Relaxed structures: SrMg4

In SrMg4, every Mg atom was replaced by Al, Zn or Ag. Each began in the structure of SrMg4, and the atoms and the lattice relaxed within its symmetry.

SrMg4 (I4/m), relaxed in r2SCAN+rVV10:
{"group": "I4/m", "cell": {"a": 7.204, "c": 5.363}, "sites": [["Mg", "8h", 0.0307, 0.6974, 0.5], ["Sr", "2a", 0, 0, 0]]}

SrMg4 (I4/m), relaxed in HSE06:
{"group": "I4/m", "cell": {"a": 7.25, "c": 5.392}, "sites": [["Mg", "8h", 0.0256, 0.6973, 0.5], ["Sr", "2a", 0, 0, 0]]}

SrMg4 (I4/m), relaxed in HSE12:
{"group": "I4/m", "cell": {"a": 7.246, "c": 5.386}, "sites": [["Mg", "8h", 0.025, 0.6973, 0.5], ["Sr", "2a", 0, 0, 0]]}

SrAl4 (I4/mmm), unstable to distortion according to a learned potential, relaxed in r2SCAN:
{"group": "I4/mmm", "cell": {"a": 6.744, "c": 4.816}, "sites": [["Al", "8j", 0, 0.312, 0.5], ["Sr", "2a", 0, 0, 0]]}

SrAl4 (I4/mmm), unstable to distortion according to a learned potential, relaxed in PBEsol:
{"group": "I4/mmm", "cell": {"a": 6.675, "c": 4.798}, "sites": [["Al", "8j", 0, 0.3096, 0.5], ["Sr", "2a", 0, 0, 0]]}

SrAl4 (I4/mmm), unstable to distortion according to a learned potential, relaxed in r2SCAN+rVV10:
{"group": "I4/mmm", "cell": {"a": 6.721, "c": 4.81}, "sites": [["Al", "8j", 0, 0.3116, 0.5], ["Sr", "2a", 0, 0, 0]]}

SrAl4 (I4/mmm), unstable to distortion according to a learned potential, relaxed in HSE06:
{"group": "I4/mmm", "cell": {"a": 6.668, "c": 4.97}, "sites": [["Al", "8j", 0, 0.31, 0.5], ["Sr", "2a", 0, 0, 0]]}

SrAl4 (I4/mmm), unstable to distortion according to a learned potential, relaxed in HSE12:
{"group": "I4/mmm", "cell": {"a": 6.664, "c": 4.959}, "sites": [["Al", "8j", 0, 0.3103, 0.5], ["Sr", "2a", 0, 0, 0]]}

SrZn4 (I4/mmm), unstable to distortion according to a learned potential, relaxed in PBEsol:
{"group": "I4/mmm", "cell": {"a": 6.206, "c": 4.898}, "sites": [["Sr", "2a", 0, 0, 0], ["Zn", "8j", 0, 0.302, 0.5]]}

SrZn4 (I4/mmm), unstable to distortion according to a learned potential, relaxed in r2SCAN+rVV10:
{"group": "I4/mmm", "cell": {"a": 6.225, "c": 4.919}, "sites": [["Sr", "2a", 0, 0, 0], ["Zn", "8j", 0, 0.3024, 0.5]]}

SrZn4 (I4/mmm), unstable to distortion according to a learned potential, relaxed in HSE06:
{"group": "I4/mmm", "cell": {"a": 6.377, "c": 5.008}, "sites": [["Sr", "2a", 0, 0, 0], ["Zn", "8j", 0, 0.3022, 0.5]]}

SrZn4 (I4/mmm), unstable to distortion according to a learned potential, relaxed in HSE12:
{"group": "I4/mmm", "cell": {"a": 6.38, "c": 4.994}, "sites": [["Sr", "2a", 0, 0, 0], ["Zn", "8j", 0, 0.3023, 0.5]]}

SrAg4 (I4/mmm), relaxed in PBEsol:
{"group": "I4/mmm", "cell": {"a": 6.587, "c": 4.939}, "sites": [["Ag", "8j", 0, 0.3006, 0.5], ["Sr", "2a", 0, 0, 0]]}

SrAg4 (I4/mmm), relaxed in r2SCAN+rVV10:
{"group": "I4/mmm", "cell": {"a": 6.612, "c": 4.985}, "sites": [["Ag", "8j", 0, 0.3006, 0.5], ["Sr", "2a", 0, 0, 0]]}

SrAg4 (I4/mmm), relaxed in HSE06:
{"group": "I4/mmm", "cell": {"a": 6.74, "c": 5.076}, "sites": [["Ag", "8j", 0, 0.3009, 0.5], ["Sr", "2a", 0, 0, 0]]}

SrAg4 (I4/mmm), relaxed in HSE12:
{"group": "I4/mmm", "cell": {"a": 6.745, "c": 5.076}, "sites": [["Ag", "8j", 0, 0.301, 0.5], ["Sr", "2a", 0, 0, 0]]}

SrAl4 (I4/mmm), held on the lattice of SrMg4, relaxed in r2SCAN:
{"group": "I4/mmm", "cell": {"a": 7.226, "c": 5.377}, "sites": [["Al", "8j", 0, 0.3163, 0.5], ["Sr", "2a", 0, 0, 0]]}

SrAl4 (I4/mmm), held on the lattice of SrMg4, relaxed in PBEsol:
{"group": "I4/mmm", "cell": {"a": 7.185, "c": 5.305}, "sites": [["Al", "8j", 0, 0.3137, 0.5], ["Sr", "2a", 0, 0, 0]]}

SrAl4 (I4/mmm), held on the lattice of SrMg4, relaxed in r2SCAN+rVV10:
{"group": "I4/mmm", "cell": {"a": 7.204, "c": 5.363}, "sites": [["Al", "8j", 0, 0.3156, 0.5], ["Sr", "2a", 0, 0, 0]]}

SrAl4 (I4/mmm), held on the lattice of SrMg4, relaxed in HSE06:
{"group": "I4/mmm", "cell": {"a": 7.25, "c": 5.392}, "sites": [["Al", "8j", 0, 0.3167, 0.5], ["Sr", "2a", 0, 0, 0]]}

SrAl4 (I4/mmm), held on the lattice of SrMg4, relaxed in HSE12:
{"group": "I4/mmm", "cell": {"a": 7.246, "c": 5.386}, "sites": [["Al", "8j", 0, 0.3169, 0.5], ["Sr", "2a", 0, 0, 0]]}
